Relaxed structures: NiPt

The crystal structure of NiPt was changed from P4/mmm to CuPt type or CsCl type. The composition was held, and the atoms and the lattice relaxed within each structure's symmetry.

NiPt (R-3m), spin-polarized, relaxed in PBE (GPAW):
{"group": "R-3m", "cell": {"a": 2.717, "c": 12.735}, "sites": [["Ni", "3a", 0, 0, 0], ["Pt", "3b", 0, 0, 0.5]]}

NiPt (Pm-3m), unstable to distortion according to a learned potential, relaxed in PBE (GPAW):
{"group": "Pm-3m", "cell": {"a": 2.985}, "sites": [["Ni", "1a", 0, 0, 0], ["Pt", "1b", 0.5, 0.5, 0.5]]}
